Relaxed structures: ScTaO4

Films of ScTaO4 with (001) faces were cut to different thicknesses. Each has the bulk's composition, and bare surfaces. Indices refer to the conventional cell of the ordered crystal (P2/c). The in-plane lattice was held at the bulk's, and all atoms relaxed.

The (001) surface of ScTaO4 (P2/c), 5.1 Å film, relaxed in LDA (VASP):
12
Lattice="4.7729 0 0 0 5.6242 0 0 0 17.3978" pbc="T T F"
O 2.2 2.407 6.614
O 2.259 5.198 6.649
Sc 1.16 0.972 7.495
Ta 3.041 3.805 7.521
O 4.679 4.809 8.037
O 4.298 2.075 8.2
O 2.248 3.549 9.197
O 1.867 0.815 9.361
Ta 3.505 1.819 9.877
Sc 0.613 4.653 9.903
O 4.287 0.426 10.748
O 4.346 3.218 10.784

The (001) surface of ScTaO4 (P2/c), 7.6 Å film, relaxed in LDA (VASP):
18
Lattice="4.7729 0 0 0 5.6242 0 0 0 19.9293" pbc="T T F"
O 2.248 2.324 6.616
O 2.233 5.109 6.644
Sc 1.059 0.916 7.392
Ta 3.11 3.746 7.504
O 4.668 4.842 8.075
O 4.306 2.133 8.336
O 2.229 3.48 9.144
O 1.979 0.667 9.166
Ta 3.243 1.815 9.965
Sc 0.857 4.722 9.965
O 4.507 0.667 10.763
O 4.257 3.48 10.785
O 2.18 2.133 11.593
O 1.819 4.842 11.854
Ta 3.377 3.746 12.425
Sc 0.655 0.916 12.537
O 4.239 2.324 13.313
O 4.254 5.109 13.286

The (001) surface of ScTaO4 (P2/c), 10.1 Å film, relaxed in LDA (VASP):
24
Lattice="4.7729 0 0 0 5.6242 0 0 0 22.4608" pbc="T T F"
O 2.301 2.362 6.604
O 2.198 5.15 6.631
Sc 1.107 0.988 7.423
Ta 3.085 3.809 7.504
O 4.644 4.924 8.051
O 4.351 2.219 8.349
O 2.22 3.522 9.138
O 1.998 0.713 9.19
Sc 0.737 4.698 9.902
Ta 3.34 1.841 9.961
O 4.506 0.648 10.796
O 4.248 3.429 10.892
O 2.179 2.195 11.569
O 1.921 4.976 11.665
Ta 3.087 3.783 12.5
Sc 0.918 0.926 12.558
O 4.207 2.103 13.322
O 4.429 4.911 13.271
O 2.076 3.405 14.112
O 1.783 0.7 14.41
Ta 3.342 1.816 14.957
Sc 0.547 4.636 15.038
O 4.229 0.474 15.83
O 4.126 3.262 15.857
